Relaxed structures: ZrTi2N3

Films of ZrTi2N3 with (001) faces were cut to different thicknesses. Each has the bulk's composition, and bare surfaces. Indices refer to the conventional cell of the ordered crystal (Immm). On the cubic axes of the simpler crystal in which Ti and Zr aren't told apart, (001) is of the type {110}. The in-plane lattice was held at the bulk's, and all atoms relaxed.

The (001) surface of ZrTi2N3 (Immm), 4.6 Å film, relaxed in PBE (VASP):
6
Lattice="4.397 0 0 0 3.0923 0 0 0 16.2465" pbc="T T F"
N 0 1.546 6.558
Ti 2.199 1.546 6.76
Zr 0 0 8.123
N 2.199 0 8.123
Ti 2.199 1.546 9.486
N 0 1.546 9.688

The (001) surface of ZrTi2N3 (Immm), 13.9 Å film, relaxed in PBE (VASP):
18
Lattice="4.397 0 0 0 3.0923 0 0 0 25.5337" pbc="T T F"
N 0 1.546 6.596
Ti 2.199 1.546 6.797
Zr 0 0 8.066
N 2.199 0 8.099
Ti 2.199 1.546 9.682
N 0 1.546 9.773
Ti 0 0 11.246
N 2.199 0 11.152
N 0 1.546 12.767
Zr 2.199 1.546 12.767
Ti 0 0 14.288
N 2.199 0 14.382
N 0 1.546 15.761
Ti 2.199 1.546 15.852
N 2.199 0 17.434
Zr 0 0 17.468
Ti 2.199 1.546 18.736
N 0 1.546 18.938

The (001) surface of ZrTi2N3 (Immm), 18.6 Å film, relaxed in PBE (VASP):
24
Lattice="4.397 0 0 0 3.0923 0 0 0 30.1774" pbc="T T F"
N 0 1.546 6.6
Ti 2.199 1.546 6.799
Zr 0 0 8.07
N 2.199 0 8.098
Ti 2.199 1.546 9.689
N 0 1.546 9.779
Ti 0 0 11.24
N 2.199 0 11.157
N 0 1.546 12.765
Zr 2.199 1.546 12.778
Ti 0 0 14.313
N 2.199 0 14.389
N 0 1.546 15.788
Ti 2.199 1.546 15.864
Zr 0 0 17.399
N 2.199 0 17.412
Ti 2.199 1.546 18.938
N 0 1.546 19.021
N 2.199 0 20.398
Ti 0 0 20.488
N 0 1.546 22.079
Zr 2.199 1.546 22.107
Ti 0 0 23.378
N 2.199 0 23.578
